Relaxed structures from a DFT study of SiGe (F-43m) with Tl on 6.25% of the Si sites (1.5×10²¹ cm⁻³); ordered alloy, periodic array of neutral dopants, at the undoped r2SCAN lattice

They can include metastable forms, forms that only their symmetry keeps from distorting, and reference structures, such as a clean host or a free molecule. Many lattices were held, and may come from another functional.

A doped cell (Ge16TlSi15), relaxed in r2SCAN on the undoped crystal's lattice:
{"group": "I-43m", "cell": {"a": 11.094}, "sites": [["Ge", "8c", 0.1341, 0.1341, 0.8659], ["Ge", "24g", 0.1232, 0.1232, 0.3746], ["Si", "6b", 0, 0, 0.5], ["Si", "24g", 0.001, 0.2523, 0.7477], ["Tl", "2a", 0, 0, 0]]}
